Relaxed structures: BeCdSn2As4

Films of BeCdSn2As4 with (100) faces were cut to different thicknesses. Each has the bulk's composition, and bare surfaces. The in-plane lattice was held at the bulk's, and all atoms relaxed.

BeCdSn2As4 (I-4), relaxed in HSE06:
{"group": "I-4", "cell": {"a": 5.838, "c": 11.766}, "sites": [["As", "8g", 0.2238, 0.2261, 0.1145], ["Be", "2a", 0, 0, 0], ["Cd", "2d", 0, 0.5, 0.75], ["Sn", "2b", 0, 0, 0.5], ["Sn", "2c", 0, 0.5, 0.25]]}

The (100) surface of BeCdSn2As4 (I-4), 5.8 Å film, relaxed in HSE06:
16
Lattice="11.7675 0 0 0 5.8368 0 0 0 18.5122" pbc="T T F"
As 5.921 1.81 6.539
As 6.73 5.329 6.976
Cd 3.582 0.844 7.349
Sn 10.833 2.818 7.605
As 0.983 0.935 8.034
Sn 8.245 1.134 8.343
As 4.951 4.659 8.511
Be 5.826 2.634 8.629
Be 11.71 0.284 9.883
As 10.835 4.096 10.001
Sn 2.361 1.784 10.169
As 6.867 1.984 10.479
Sn 4.949 0.1 10.907
Cd 9.465 2.075 11.163
As 0.846 3.426 11.537
As 0.037 1.109 11.973

The (100) surface of BeCdSn2As4 (I-4), 5.8 Å film, relaxed in PBEsol:
16
Lattice="11.733 0 0 0 5.808 0 0 0 18.5122" pbc="T T F"
As 5.941 1.796 6.546
As 6.718 5.269 7.01
Cd 3.619 0.934 7.422
Sn 10.763 2.727 7.665
As 0.969 0.839 7.973
Sn 8.224 1.107 8.421
As 4.906 4.61 8.507
Be 5.791 2.572 8.655
Be 11.658 0.332 9.857
As 10.772 4.102 10.005
Sn 2.357 1.797 10.091
As 6.836 2.065 10.539
Sn 4.897 0.177 10.848
Cd 9.486 1.97 11.09
As 0.851 3.443 11.502
As 0.075 1.108 11.966

The (100) surface of BeCdSn2As4 (I-4), 5.8 Å film, relaxed in r2SCAN:
16
Lattice="11.7804 0 0 0 5.8421 0 0 0 18.5122" pbc="T T F"
As 5.937 1.81 6.544
As 6.716 5.32 6.978
Cd 3.596 0.888 7.382
Sn 10.835 2.822 7.596
As 0.988 0.939 8.022
Sn 8.256 1.121 8.341
As 4.932 4.65 8.52
Be 5.862 2.648 8.633
Be 11.752 0.273 9.879
As 10.822 4.113 9.992
Sn 2.365 1.801 10.172
As 6.878 1.982 10.49
Sn 4.945 0.099 10.916
Cd 9.487 2.033 11.13
As 0.826 3.443 11.534
As 0.047 1.111 11.968

The (100) surface of BeCdSn2As4 (I-4), 8.7 Å film, relaxed in HSE06:
24
Lattice="11.7675 0 0 0 5.8368 0 0 0 21.4209" pbc="T T F"
As 7.022 5.09 6.604
As 5.719 1.351 7.072
Sn 11.199 2.769 7.507
Sn 9.007 0.526 7.915
Cd 3.31 0.662 8.02
Be 6.123 3.595 8.087
As 4.203 4.248 9.067
As 1.099 1.353 9.217
As 6.92 1.719 9.221
As 10.369 4.615 9.359
Be 0 0 10.71
Sn 5.556 0 10.71
Sn 2.576 2.918 10.71
Cd 9.018 2.918 10.71
As 10.369 1.222 12.062
As 6.92 4.118 12.2
As 1.099 4.484 12.204
As 4.203 1.589 12.354
Be 6.123 2.242 13.334
Cd 3.31 5.175 13.401
Sn 9.007 5.311 13.506
Sn 11.199 3.068 13.914
As 5.719 4.485 14.349
As 7.022 0.746 14.817

The (100) surface of BeCdSn2As4 (I-4), 8.7 Å film, relaxed in PBEsol:
24
Lattice="11.733 0 0 0 5.808 0 0 0 21.4209" pbc="T T F"
As 6.999 5.157 6.635
As 5.675 1.428 7.146
Sn 11.15 2.775 7.515
Sn 8.967 0.607 7.973
Cd 3.304 0.72 8.094
Be 6.112 3.634 8.082
As 4.172 4.241 9.031
As 1.067 1.35 9.217
As 6.901 1.825 9.298
As 10.364 4.633 9.357
Be 0.025 0 10.71
Sn 5.547 0 10.71
Sn 2.574 2.904 10.71
Cd 9.095 2.904 10.71
As 10.364 1.175 12.063
As 6.901 3.983 12.123
As 1.067 4.458 12.203
As 4.172 1.567 12.39
Be 6.112 2.174 13.339
Cd 3.304 5.088 13.327
Sn 8.967 5.201 13.448
Sn 11.15 3.033 13.906
As 5.675 4.38 14.275
As 6.999 0.651 14.786

The (100) surface of BeCdSn2As4 (I-4), 8.7 Å film, relaxed in r2SCAN:
24
Lattice="11.7804 0 0 0 5.8421 0 0 0 21.4209" pbc="T T F"
As 7.022 5.078 6.598
As 5.727 1.347 7.052
Sn 11.223 2.78 7.506
Sn 9.023 0.523 7.891
Cd 3.325 0.682 8.029
Be 6.124 3.604 8.091
As 4.2 4.257 9.064
As 1.098 1.349 9.214
As 6.938 1.734 9.204
As 10.372 4.614 9.359
Sn 5.575 0 10.71
Be 11.77 0 10.71
Sn 2.576 2.921 10.71
Cd 9.012 2.921 10.71
As 10.372 1.229 12.062
As 6.938 4.108 12.217
As 1.098 4.493 12.207
As 4.2 1.585 12.357
Be 6.124 2.238 13.33
Cd 3.325 5.16 13.392
Sn 9.023 5.319 13.53
Sn 11.223 3.062 13.915
As 5.727 4.495 14.369
As 7.022 0.764 14.823

The (100) surface of BeCdSn2As4 (I-4), 11.6 Å film, relaxed in HSE06:
32
Lattice="11.7675 0 0 0 5.8368 0 0 0 24.3297" pbc="T T F"
As 6.941 5.504 6.33
As 5.766 1.59 7.411
Sn 11.241 2.67 7.37
Be 6.056 3.845 7.582
Sn 9.044 0.476 7.836
Cd 3.393 0.54 8.177
As 1.13 1.318 9.155
As 4.522 4.254 9.203
As 10.35 4.481 9.188
As 7.163 1.508 9.421
Be 11.658 5.755 10.501
Sn 2.764 2.821 10.617
Cd 8.727 3.228 10.739
Sn 5.729 5.809 10.981
As 1.234 4.536 11.822
As 10.191 1.264 11.877
As 4.308 1.654 12.453
As 7.117 4.22 12.508
Sn 11.613 2.946 13.348
Cd 2.843 5.527 13.591
Sn 8.648 0.098 13.713
Be 5.774 3.001 13.829
As 1.279 1.41 14.909
As 4.466 4.274 15.141
As 10.405 4.501 15.127
As 7.013 1.601 15.175
Cd 9.277 2.378 16.152
Sn 3.16 2.442 16.494
Be 0.172 4.91 16.748
As 11.649 1.328 16.918
Sn 5.357 0.249 16.96
As 1.057 3.251 18

The (100) surface of BeCdSn2As4 (I-4), 11.6 Å film, relaxed in PBEsol:
32
Lattice="11.733 0 0 0 5.808 0 0 0 24.3297" pbc="T T F"
As 6.929 5.45 6.38
As 5.722 1.569 7.429
Sn 11.198 2.652 7.39
Be 6.094 3.796 7.656
Sn 9.009 0.503 7.878
Cd 3.39 0.529 8.256
As 1.107 1.293 9.164
As 4.526 4.211 9.217
As 10.337 4.468 9.207
As 7.127 1.564 9.452
Be 11.609 5.747 10.523
Sn 2.754 2.795 10.629
Cd 8.714 3.259 10.751
Sn 5.712 5.786 11.008
As 10.138 1.262 11.824
As 1.232 4.541 11.811
As 4.271 1.642 12.506
As 7.099 4.171 12.519
Sn 11.578 2.926 13.322
Cd 2.847 5.453 13.578
Sn 8.62 0.109 13.701
Be 5.743 2.965 13.807
As 1.261 1.34 14.878
As 4.47 4.244 15.122
As 10.392 4.501 15.113
As 6.973 1.611 15.166
Cd 9.256 2.375 16.073
Sn 3.143 2.401 16.452
Be 0.228 4.916 16.674
Sn 5.331 0.252 16.939
As 11.589 1.335 16.901
As 1.062 3.262 17.949

The (100) surface of BeCdSn2As4 (I-4), 11.6 Å film, relaxed in r2SCAN:
32
Lattice="11.7804 0 0 0 5.8421 0 0 0 24.3297" pbc="T T F"
As 6.939 5.501 6.322
As 5.77 1.595 7.403
Sn 11.262 2.683 7.369
Be 6.058 3.849 7.573
Sn 9.053 0.479 7.821
Cd 3.403 0.554 8.187
As 1.128 1.317 9.148
As 4.522 4.259 9.192
As 10.357 4.486 9.186
As 7.175 1.52 9.418
Be 11.668 5.76 10.497
Sn 2.766 2.824 10.614
Cd 8.743 3.235 10.744
Sn 5.74 5.813 10.978
As 1.236 4.546 11.82
As 10.201 1.269 11.874
As 4.311 1.652 12.456
As 7.126 4.217 12.509
Sn 11.631 2.95 13.352
Cd 2.853 5.529 13.586
Sn 8.656 0.097 13.716
Be 5.778 3.004 13.832
As 1.285 1.401 14.911
As 4.467 4.277 15.143
As 10.412 4.504 15.137
As 7.019 1.604 15.182
Cd 9.294 2.367 16.143
Sn 3.163 2.442 16.509
Be 0.168 4.914 16.757
As 11.66 1.326 16.926
Sn 5.372 0.238 16.961
As 1.049 3.262 18.008

The (100) surface of BeCdSn2As4 (I-4), 14.5 Å film, relaxed in HSE06:
40
Lattice="11.7675 0 0 0 5.8368 0 0 0 27.2384" pbc="T T F"
As 6.995 5.499 6.306
As 5.816 1.593 7.37
Sn 11.291 2.678 7.402
Be 6.08 3.847 7.539
Sn 9.105 0.467 7.821
Cd 3.423 0.609 8.163
As 4.498 4.264 9.127
As 1.152 1.315 9.194
As 10.396 4.493 9.224
As 7.219 1.521 9.373
Sn 2.726 2.895 10.608
Be 11.706 5.736 10.587
Cd 8.799 3.183 10.757
Sn 5.778 5.785 10.866
As 10.315 1.296 11.935
As 1.219 4.513 11.995
As 4.336 1.641 12.275
As 7.107 4.206 12.438
Cd 2.79 0 13.619
Sn 8.762 0 13.619
Be 5.677 2.918 13.619
Sn 11.617 2.918 13.619
As 7.107 1.631 14.8
As 4.336 4.196 14.963
As 1.219 1.324 15.243
As 10.315 4.541 15.304
Sn 5.778 0.052 16.373
Cd 8.799 2.653 16.481
Sn 2.726 2.942 16.63
Be 11.706 0.101 16.651
As 7.219 4.316 17.865
As 10.396 1.344 18.015
As 1.152 4.522 18.044
As 4.498 1.573 18.112
Cd 3.423 5.228 19.075
Sn 9.105 5.37 19.417
Be 6.08 1.99 19.699
Sn 11.291 3.159 19.837
As 5.816 4.244 19.868
As 6.995 0.338 20.932

The (100) surface of BeCdSn2As4 (I-4), 14.5 Å film, relaxed in PBEsol:
40
Lattice="11.733 0 0 0 5.808 0 0 0 27.2384" pbc="T T F"
As 7.035 5.223 6.5
As 5.75 1.428 7.268
Sn 11.26 2.684 7.448
Sn 9.074 0.523 7.878
Be 6.241 3.593 7.88
Cd 3.393 0.583 8.212
As 4.461 4.206 9.128
As 1.131 1.297 9.231
As 7.12 1.668 9.327
As 10.379 4.506 9.265
Sn 2.713 2.881 10.644
Be 11.676 5.716 10.623
Cd 8.825 3.2 10.806
Sn 5.747 5.79 10.849
As 10.272 1.277 11.913
As 1.204 4.511 12.02
As 4.307 1.626 12.32
As 7.069 4.166 12.423
Cd 2.768 0 13.619
Sn 8.716 0 13.619
Be 5.641 2.904 13.619
Sn 11.56 2.904 13.619
As 7.069 1.642 14.816
As 4.307 4.182 14.918
As 1.204 1.297 15.219
As 10.272 4.531 15.326
Sn 5.747 0.018 16.39
Cd 8.825 2.608 16.432
Be 11.676 0.092 16.616
Sn 2.713 2.927 16.594
As 7.12 4.14 17.911
As 10.379 1.302 17.973
As 1.131 4.511 18.007
As 4.461 1.602 18.111
Cd 3.393 5.225 19.026
Be 6.241 2.215 19.359
Sn 9.074 5.285 19.36
Sn 11.26 3.124 19.79
As 5.75 4.38 19.97
As 7.035 0.585 20.739

The (100) surface of BeCdSn2As4 (I-4), 14.5 Å film, relaxed in r2SCAN:
40
Lattice="11.7804 0 0 0 5.8421 0 0 0 27.2384" pbc="T T F"
As 6.995 5.495 6.298
As 5.821 1.598 7.36
Sn 11.315 2.69 7.401
Be 6.083 3.851 7.531
Sn 9.116 0.47 7.805
Cd 3.435 0.624 8.172
As 4.499 4.27 9.114
As 1.153 1.313 9.189
As 10.405 4.497 9.221
As 7.232 1.532 9.369
Sn 2.728 2.9 10.606
Be 11.717 5.738 10.583
Cd 8.815 3.189 10.76
Sn 5.788 5.79 10.86
As 10.323 1.297 11.927
As 1.219 4.523 11.995
As 4.336 1.64 12.278
As 7.116 4.204 12.436
Cd 2.791 0 13.619
Sn 8.77 0 13.619
Be 5.68 2.921 13.619
Sn 11.627 2.921 13.619
As 7.116 1.638 14.803
As 4.336 4.202 14.96
As 1.219 1.319 15.243
As 10.323 4.545 15.311
Sn 5.788 0.052 16.378
Cd 8.815 2.653 16.478
Sn 2.728 2.942 16.632
Be 11.717 0.104 16.655
As 7.232 4.31 17.869
As 10.405 1.345 18.017
As 1.153 4.529 18.049
As 4.499 1.573 18.124
Cd 3.435 5.218 19.067
Sn 9.116 5.372 19.433
Be 6.083 1.992 19.708
Sn 11.315 3.152 19.838
As 5.821 4.245 19.878
As 6.995 0.347 20.94
